Relaxed structures: Cu2SiS3

In Cu2SiS3, one Si atom in 6 was replaced by In or Bi. All runs used one cell of 36 atoms, in which the atoms and the lattice relaxed.

Cu2SiS3 (Cmc21), relaxed in LDA (CP2K):
{"group": "Cmc2_1", "cell": {"a": 10.731, "b": 6.242, "c": 5.968}, "sites": [["Cu", "8b", 0.1617, 0.3351, 0], ["S", "4a", 0, 0.1586, 0.1555], ["S", "8b", 0.1637, 0.3259, 0.6269], ["Si", "4a", 0, 0.1702, 0.5292]]}

In substituting for Si in Cu2SiS3 (Cmc21), 1 in 6, relaxed in r2SCAN (our DFT code):
36
Lattice="5.5006 -3.1808 -6.1038 -5.5006 -3.1808 -6.1038 0 6.3943 -6.121" pbc="T T T"
S 0 -4.127 -13.172
S -1.79 -1.086 -13.026
S 1.79 -1.086 -13.026
S -3.732 2.084 -12.997
S 3.732 2.084 -12.997
S 0 2.218 -12.938
Si 0 -2.02 -12.396
Cu -1.845 1.048 -12.167
Cu 1.845 1.048 -12.167
S 0 -1.99 -10.234
S 0 4.194 -10.112
S -3.475 4.219 -10.038
S 3.475 4.219 -10.038
S -3.734 -2.038 -9.932
S 3.734 -2.038 -9.932
S -1.763 1.124 -9.905
S 1.763 1.124 -9.905
In 0 -4.309 -9.323
Si 0 2.127 -9.342
Cu -1.799 -1.032 -9.166
Cu 1.799 -1.032 -9.166
Cu -3.699 2.144 -9.178
Cu 3.699 2.144 -9.178
S 0 2.22 -7.072
S -1.744 -1.113 -6.9
S 1.744 -1.113 -6.9
Si 0 4.284 -6.297
Si 0 -2.115 -6.236
Cu -3.687 -2.122 -6.146
Cu 3.687 -2.122 -6.146
Cu -1.785 1.053 -6.111
Cu 1.785 1.053 -6.111
S 0 4.193 -4.027
Si 0 2.131 -3.224
Cu -1.735 -1.013 -3.034
Cu 1.735 -1.013 -3.034

In substituting for Si in Cu2SiS3 (Cmc21), 1 in 6, relaxed in PBEsol (our DFT code):
36
Lattice="5.4551 -3.1505 -6.0652 -5.4551 -3.1505 -6.0652 0 6.3371 -6.0843" pbc="T T T"
S 0 -2.126 -16.114
S 0 -4.112 -13.068
S -1.798 -1.059 -12.948
S 1.798 -1.059 -12.948
S -3.678 2.086 -12.925
S 3.678 2.086 -12.925
S 0 2.181 -12.851
Si 0 -1.997 -12.315
Cu -1.827 1.049 -12.094
Cu 1.827 1.049 -12.094
S 0 -1.95 -10.147
S -3.43 4.169 -9.982
S 0 4.173 -10.042
S 3.43 4.169 -9.982
S -3.682 -2.038 -9.88
S 3.682 -2.038 -9.88
S -1.775 1.099 -9.854
S 1.775 1.099 -9.854
In 0 -4.271 -9.267
Si 0 2.099 -9.285
Cu -1.79 -1.026 -9.108
Cu 1.79 -1.026 -9.108
Cu -3.677 2.116 -9.118
Cu 3.677 2.116 -9.118
S 0 2.181 -7.015
S -1.753 -1.083 -6.866
S 1.753 -1.083 -6.866
Si 0 4.256 -6.256
Si 0 -2.085 -6.201
Cu -3.659 -2.092 -6.109
Cu 3.659 -2.092 -6.109
Cu -1.764 1.055 -6.074
Cu 1.764 1.055 -6.074
Si 0 2.103 -3.2
Cu -1.711 -1.011 -3.013
Cu 1.711 -1.011 -3.013

In substituting for Si in Cu2SiS3 (Cmc21), 1 in 6, relaxed in LDA (CP2K):
36
Lattice="5.4083 -3.1244 -6.0237 -5.4083 -3.1244 -6.0237 0 6.285 -6.0428" pbc="T T T"
S 0 -2.106 -16.005
S 0 -4.081 -12.978
S -1.783 -1.049 -12.86
S 1.783 -1.049 -12.86
S -3.645 2.07 -12.838
S 3.645 2.07 -12.838
S 0 2.161 -12.763
Si 0 -1.981 -12.23
Cu -1.812 1.042 -12.011
Cu 1.812 1.042 -12.011
S 0 -1.926 -10.079
S 0 4.141 -9.974
S -3.398 4.133 -9.914
S 3.398 4.133 -9.914
S -3.65 -2.022 -9.815
S 3.65 -2.022 -9.815
S -1.76 1.088 -9.788
S 1.76 1.088 -9.788
In 0 -4.23 -9.202
Si 0 2.081 -9.219
Cu -3.64 2.096 -9.055
Cu 3.64 2.096 -9.055
Cu -1.78 -1.019 -9.045
Cu 1.78 -1.019 -9.045
S 0 2.16 -6.966
S -1.74 -1.073 -6.82
S 1.74 -1.073 -6.82
Si 0 -2.068 -6.159
Si 0 4.221 -6.212
Cu -3.623 -2.075 -6.066
Cu 3.623 -2.075 -6.066
Cu -1.756 1.048 -6.033
Cu 1.756 1.048 -6.033
Si 0 2.086 -3.178
Cu -1.698 -1.003 -2.992
Cu 1.698 -1.003 -2.992

Bi substituting for Si in Cu2SiS3 (Cmc21), 1 in 6, relaxed in r2SCAN (our DFT code):
36
Lattice="5.4841 -3.1244 -6.1715 -5.4841 -3.1244 -6.1715 0 6.4415 -6.2727" pbc="T T T"
S 0 -3.978 -13.419
S -1.823 -0.958 -13.3
S 1.823 -0.958 -13.3
S -3.721 2.175 -13.232
S 3.721 2.175 -13.232
S 0 2.206 -12.802
Si 0 -1.831 -12.692
Cu -1.932 1.108 -12.276
Cu 1.932 1.108 -12.276
S 0 -1.643 -10.592
S -3.54 4.306 -10.32
S 3.54 4.306 -10.32
S 0 4.306 -10.215
S -3.712 -1.979 -10.097
S 3.712 -1.979 -10.097
S -1.787 1.205 -9.998
S 1.787 1.205 -9.998
Si 0 2.206 -9.477
Cu -3.715 2.28 -9.382
Cu 3.715 2.28 -9.382
Bi 0 -3.945 -9.256
Cu -1.788 -0.967 -9.277
Cu 1.788 -0.967 -9.277
S 0 2.249 -7.201
S -1.71 -1.132 -6.993
S 1.71 -1.132 -6.993
Si 0 4.314 -6.446
Cu -3.708 -2.056 -6.285
Cu 3.708 -2.056 -6.285
Si 0 -2.139 -6.189
Cu -1.803 1.056 -6.229
Cu 1.803 1.056 -6.229
S 0 4.205 -4.168
Si 0 2.14 -3.335
Cu -1.814 -1.016 -3.075
Cu 1.814 -1.016 -3.075

Bi substituting for Si in Cu2SiS3 (Cmc21), 1 in 6, relaxed in PBEsol (our DFT code):
36
Lattice="5.4416 -3.0981 -6.1216 -5.4416 -3.0981 -6.1216 0 6.3809 -6.2188" pbc="T T T"
S 0 -3.976 -13.285
S -1.833 -0.948 -13.189
S 1.833 -0.948 -13.189
S -3.672 2.171 -13.132
S 3.672 2.171 -13.132
S 0 2.158 -12.673
Si 0 -1.822 -12.583
Cu -1.926 1.091 -12.181
Cu 1.926 1.091 -12.181
S 0 -1.586 -10.481
S -3.508 4.259 -10.229
S 3.508 4.259 -10.229
S 0 4.282 -10.121
S -3.664 -1.986 -10.028
S 3.664 -1.986 -10.028
S -1.807 1.173 -9.928
S 1.807 1.173 -9.928
Si 0 2.17 -9.421
Cu -3.703 2.248 -9.301
Cu 3.703 2.248 -9.301
Bi 0 -3.887 -9.16
Cu -1.786 -0.973 -9.202
Cu 1.786 -0.973 -9.202
S 0 2.202 -7.138
S -1.72 -1.106 -6.946
S 1.72 -1.106 -6.946
Si 0 4.277 -6.394
Cu -3.683 -2.031 -6.229
Cu 3.683 -2.031 -6.229
Cu -1.772 1.056 -6.184
Cu 1.772 1.056 -6.184
Si 0 -2.112 -6.145
S 0 4.183 -4.116
Si 0 2.109 -3.303
Cu -1.796 -1.014 -3.051
Cu 1.796 -1.014 -3.051

Bi substituting for Si in Cu2SiS3 (Cmc21), 1 in 6, relaxed in LDA (CP2K):
36
Lattice="5.3983 -3.0725 -6.082 -5.3983 -3.0725 -6.082 0 6.3269 -6.178" pbc="T T T"
S 0 -3.947 -13.197
S -1.818 -0.941 -13.101
S 1.818 -0.941 -13.101
S -3.642 2.152 -13.047
S 3.642 2.152 -13.047
S 0 2.134 -12.601
Si 0 -1.809 -12.5
Cu -1.91 1.082 -12.1
Cu 1.91 1.082 -12.1
S 0 -1.554 -10.417
S -3.472 4.219 -10.163
S 3.472 4.219 -10.163
S 0 4.245 -10.059
S -3.635 -1.97 -9.965
S 3.635 -1.97 -9.965
S -1.793 1.163 -9.864
S 1.793 1.163 -9.864
Si 0 2.151 -9.35
Cu -3.668 2.223 -9.236
Cu 3.668 2.223 -9.236
Bi 0 -3.852 -9.112
Cu -1.778 -0.966 -9.143
Cu 1.778 -0.966 -9.143
S 0 2.18 -7.085
S -1.708 -1.095 -6.903
S 1.708 -1.095 -6.903
Si 0 4.243 -6.348
Cu -3.646 -2.018 -6.189
Cu 3.646 -2.018 -6.189
Si 0 -2.095 -6.109
Cu -1.763 1.047 -6.143
Cu 1.763 1.047 -6.143
S 0 4.151 -4.086
Si 0 2.091 -3.279
Cu -1.78 -1.003 -3.03
Cu 1.78 -1.003 -3.03
